Computed properties of VMnAlB2 (Amm2)

The starting structure is that of Cr2AlB2 (Cmmm), with Cr replaced by equal parts of V and Mn in one ordered arrangement.

Structure relaxed by PBEsol in the program Quantum ESPRESSO. Relaxed separately: the machine-learned potential SevenNet-0.

Computing times, on virtual CPUs of a shared server
Method | k-points | One run
PBEsol (Quantum ESPRESSO) | 12×12×12 | 80 s on 6 CPUs
SevenNet-0 | n/a | under 1 s on 1 CPU
One run is the wall time to compute the 5-atom cell from scratch, at fixed geometry with those k-points, plus any analysis of its bands, orbitals and charges, which differs between methods.

The density of states is a broadened average over interpolated bands, and can be 20% or more from the value at the Fermi level itself. The properties listed below are for a state with no moment on Mn. The formation energy's elemental references include antiferromagnetic fcc Mn.

{"space_group": "Amm2 (No. 38)", "abc_angstrom": [2.934, 2.914, 11.021], "angles": [90, 90, 90], "sites": [["B", "2a", 0, 0, 0.2055], ["B", "2a", 0, 0, 0.7927], ["Al", "2a", 0, 0, 0.0012], ["V", "2b", 0.5, 0, 0.3531], ["Mn", "2b", 0.5, 0, 0.6474]]}

At 0 K, SevenNet-0 finds no imaginary vibration in a supercell of 20 atoms.

Property | Method and value
Formation energy (eV/atom) | PBEsol gives −0.572, SevenNet-0 gives −0.608
Volume per atom (Å³) | PBEsol gives 9.42, SevenNet-0 gives 9.66
Bulk modulus (GPa) | SevenNet-0 gives 213
Density of states at E_F (states/eV per atom) | PBEsol gives 0.59

It has no band gap in PBEsol, and the states at the Fermi level are mainly Mn d and V d.